Relaxed structures: ZrTaNb2N4

In ZrTaNb2N4, every Nb atom was replaced by V, Hf or W. Each began in the structure of ZrTaNb2N4, and the atoms and the lattice relaxed within its symmetry.

ZrTaHf2N4 (R-3m), held on the lattice of ZrTaNb2N4, relaxed in PBEsol (VASP):
{"group": "R-3m", "cell": {"a": 3.127, "c": 30.606}, "sites": [["Hf", "6c", 0, 0, 0.2485], ["N", "6c", 0, 0, 0.1263], ["N", "6c", 0, 0, 0.3778], ["Ta", "3b", 0, 0, 0.5], ["Zr", "3a", 0, 0, 0]]}
